Relaxed structures: CdSe

Biaxial strain was applied to CdSe in the (10-10) plane. Positive strain is tensile. The atoms and the rest of the lattice relaxed, so that the only stress is the imposed one.

CdSe (P63mc), relaxed in vdW-DF (SIESTA):
{"group": "P6_3mc", "cell": {"a": 4.443, "c": 7.251}, "sites": [["Cd", "2b", "1/3", "2/3", 0.0005], ["Se", "2b", "1/3", "2/3", 0.3763]]}

CdSe (P63mc), -1% biaxial strain in the (10-10) plane, relaxed in vdW-DF (SIESTA):
{"group": "Cmc2_1", "cell": {"a": 4.399, "b": 7.788, "c": 7.178}, "sites": [["Cd", "4a", 0, 0.3316, 0.0006], ["Se", "4a", 0, 0.338, 0.6226]]}

CdSe (P63mc), +1% biaxial strain in the (10-10) plane, relaxed in vdW-DF (SIESTA):
{"group": "Cmc2_1", "cell": {"a": 4.488, "b": 7.604, "c": 7.323}, "sites": [["Cd", "4a", 0, 0.335, 0.9983], ["Se", "4a", 0, 0.3287, 0.6249]]}

CdSe (P63mc), +2% biaxial strain in the (10-10) plane, relaxed in r2SCAN (VASP):
{"group": "Cmc2_1", "cell": {"a": 4.43, "b": 7.356, "c": 7.226}, "sites": [["Cd", "4a", 0, 0.3343, 0.5026], ["Se", "4a", 0, 0.3262, 0.8742]]}

CdSe (P63mc), +2% biaxial strain in the (10-10) plane, relaxed in PBEsol (Quantum ESPRESSO):
{"group": "Cmc2_1", "cell": {"a": 4.39, "b": 7.29, "c": 7.159}, "sites": [["Cd", "4a", 0, 0.3343, 0.5026], ["Se", "4a", 0, 0.3262, 0.8742]]}

CdSe (P63mc), +2% biaxial strain in the (10-10) plane, relaxed in vdW-DF (SIESTA):
{"group": "Cmc2_1", "cell": {"a": 4.532, "b": 7.515, "c": 7.396}, "sites": [["Cd", "4a", 0, 0.3347, 0.5027], ["Se", "4a", 0, 0.3257, 0.8741]]}

CdSe (P63mc), +2% biaxial strain in the (10-10) plane, other dimensions held, relaxed in r2SCAN (VASP):
{"group": "Cmc2_1", "cell": {"a": 4.43, "b": 7.523, "c": 7.226}, "sites": [["Cd", "4a", 0, 0.3336, 0.5014], ["Se", "4a", 0, 0.3303, 0.8754]]}

CdSe (P63mc), +2% biaxial strain in the (10-10) plane, other dimensions held, relaxed in PBEsol (Quantum ESPRESSO):
{"group": "Cmc2_1", "cell": {"a": 4.39, "b": 7.454, "c": 7.159}, "sites": [["Cd", "4a", 0, 0.3337, 0.5014], ["Se", "4a", 0, 0.3303, 0.8754]]}

CdSe (P63mc), +2% biaxial strain in the (10-10) plane, other dimensions held, relaxed in vdW-DF (SIESTA):
{"group": "Cmc2_1", "cell": {"a": 4.532, "b": 7.696, "c": 7.396}, "sites": [["Cd", "4a", 0, 0.3347, 0.5015], ["Se", "4a", 0, 0.3293, 0.8753]]}
